Relaxed structures: WCo3

In WCo3, one Co atom in 18 was replaced by Mg, Mo or Bi. All runs used one cell of 24 atoms, in which the atoms and the lattice relaxed.

Mg substituting for Co in WCo3 (P63/mmc), 1 in 18, spin-polarized, relaxed in r2SCAN:
24
Lattice="5.1253 0 4.1336 -2.562 4.3709 4.1328 -2.562 -4.3709 4.1328" pbc="T T T"
Co -0.002 -1.411 3.096
Co -1.238 0.729 3.097
Co 1.23 0.727 3.091
W -0.001 -2.988 5.104
Co 1.273 -0.75 5.125
Co -1.265 -0.742 5.13
Co -2.562 -2.948 5.166
Co 3.89 -0.733 5.16
W -2.562 1.417 5.166
Co 0.006 1.401 5.178
W 2.564 1.383 5.229
Co -1.326 3.638 5.173
Co 1.333 -3.643 7.242
W -2.652 -1.443 7.24
W 2.654 -1.443 7.225
Mg 0.001 -1.308 7.233
Co -3.886 0.729 7.235
Co -1.298 0.781 7.222
Co 1.3 0.781 7.244
W 0.001 2.953 7.233
Co 2.566 2.96 7.236
Co -1.272 -0.75 9.34
Co 1.267 -0.742 9.336
Co -0.005 1.401 9.288

Mg substituting for Co in WCo3 (P63/mmc), 1 in 18, spin-polarized, relaxed in PBEsol:
24
Lattice="5.107 0 4.0742 -2.5551 4.3694 4.0762 -2.5551 -4.3694 4.0762" pbc="T T T"
Co 1.226 0.729 3.046
Co -0.004 -1.409 3.06
Co -1.218 0.713 3.059
W -0.002 -2.977 5.016
Co -2.555 -2.941 5.095
Co -1.266 -0.734 5.063
Co 1.263 -0.734 5.053
Co 3.883 -0.709 5.079
W -2.555 1.44 5.095
Co 0.007 1.393 5.106
Co -1.332 3.66 5.109
W 2.553 1.392 5.172
Co 1.325 -3.641 7.142
W -2.647 -1.451 7.15
W 2.644 -1.451 7.115
Mg -0.002 -1.325 7.132
Co -3.893 0.713 7.131
Co -1.285 0.757 7.119
Co 1.282 0.757 7.145
W -0.002 2.933 7.132
Co 2.556 2.96 7.128
Co -1.267 -0.734 9.211
Co 1.262 -0.734 9.201
Co -0.01 1.393 9.159

Mo substituting for Co in WCo3 (P63/mmc), 1 in 18, spin-polarized, relaxed in r2SCAN:
24
Lattice="5.1015 0 4.1376 -2.5477 4.4147 4.1338 -2.5477 -4.4147 4.1338" pbc="T T T"
Co 0.002 -1.426 3.098
Co -1.229 0.726 3.104
Co 1.228 0.696 3.088
W -0.004 -3.009 5.103
Co -1.254 -0.709 5.136
Co 1.256 -0.723 5.136
Co -2.547 -2.965 5.168
Co 3.869 -0.735 5.169
Co 0.016 1.442 5.168
W 2.559 1.406 5.236
W -2.547 1.455 5.168
Co -1.314 3.679 5.17
W -2.588 -1.466 7.238
W 2.595 -1.466 7.235
Mo 0.003 -1.426 7.236
Co -3.865 0.726 7.231
Co -1.262 0.775 7.218
W 0.003 2.963 7.236
Co 2.553 2.988 7.241
Co 1.327 -3.718 7.251
Co 1.269 0.775 7.255
Co -1.249 -0.723 9.337
Co 1.261 -0.709 9.336
Co -0.009 1.442 9.305

Mo substituting for Co in WCo3 (P63/mmc), 1 in 18, spin-polarized, relaxed in PBEsol:
24
Lattice="5.0737 0 4.0795 -2.5364 4.4084 4.079 -2.5364 -4.4084 4.079" pbc="T T T"
Co 1.218 0.693 3.05
Co 0 -1.416 3.062
Co -1.211 0.713 3.067
W -0.008 -2.983 5.049
Co -2.536 -2.972 5.099
Co -1.251 -0.695 5.07
Co 1.256 -0.715 5.06
Co 3.859 -0.712 5.09
Co 0.007 1.417 5.096
W 2.545 1.425 5.149
W -2.536 1.473 5.099
Co -1.322 3.696 5.108
Co 1.32 -3.715 7.148
W -2.581 -1.472 7.146
W 2.582 -1.472 7.131
Mo 0.001 -1.423 7.139
Co -3.861 0.713 7.131
Co -1.253 0.754 7.123
W 0.001 2.939 7.139
Co 2.538 2.992 7.136
Co 1.254 0.754 7.154
Co -1.255 -0.715 9.217
Co 1.252 -0.695 9.207
Co -0.006 1.417 9.181

Bi substituting for Co in WCo3 (P63/mmc), 1 in 18, spin-polarized, relaxed in r2SCAN:
24
Lattice="5.1727 0 4.1945 -2.5869 4.4074 4.1952 -2.5869 -4.4074 4.1952" pbc="T T T"
Co 0.014 -1.425 3.144
Co 1.219 0.708 3.135
Co -1.251 0.742 3.159
W -0.023 -3.064 5.11
Co -2.587 -2.964 5.244
Co -1.31 -0.734 5.173
Co 1.322 -0.748 5.163
Co 3.929 -0.74 5.235
W -2.587 1.449 5.244
Co 0.008 1.43 5.246
Co -1.344 3.667 5.252
W 2.608 1.344 5.377
W 2.76 -1.461 7.322
Bi -0.001 -1.356 7.341
Co -3.923 0.742 7.329
Co -1.328 0.828 7.314
W -0.001 2.986 7.341
Co 2.572 2.982 7.343
Co 1.367 -3.7 7.352
W -2.761 -1.461 7.36
Co 1.327 0.828 7.369
Co -0.01 1.43 9.437
Co -1.324 -0.748 9.519
Co 1.309 -0.734 9.509

Bi substituting for Co in WCo3 (P63/mmc), 1 in 18, spin-polarized, relaxed in PBEsol:
24
Lattice="5.1599 0 4.1215 -2.5823 4.3975 4.1245 -2.5823 -4.3975 4.1245" pbc="T T T"
Co 0.017 -1.41 3.095
Co -1.221 0.711 3.116
Co 1.228 0.72 3.088
W -0.019 -3.046 5
Co -1.314 -0.727 5.095
Co 1.316 -0.729 5.08
Co 3.93 -0.712 5.133
Co 0.009 1.421 5.149
Co -2.583 -2.958 5.155
W -2.583 1.467 5.155
Co -1.354 3.685 5.174
W 2.596 1.352 5.308
Co 1.349 -3.678 7.22
W -2.766 -1.479 7.25
W 2.76 -1.479 7.182
Bi -0.003 -1.356 7.216
Co -3.945 0.711 7.195
Co -1.326 0.802 7.182
W -0.003 2.952 7.216
Co 2.56 2.987 7.213
Co 1.32 0.802 7.251
Co 1.308 -0.727 9.337
Co -0.014 1.421 9.283
Co -1.321 -0.729 9.353
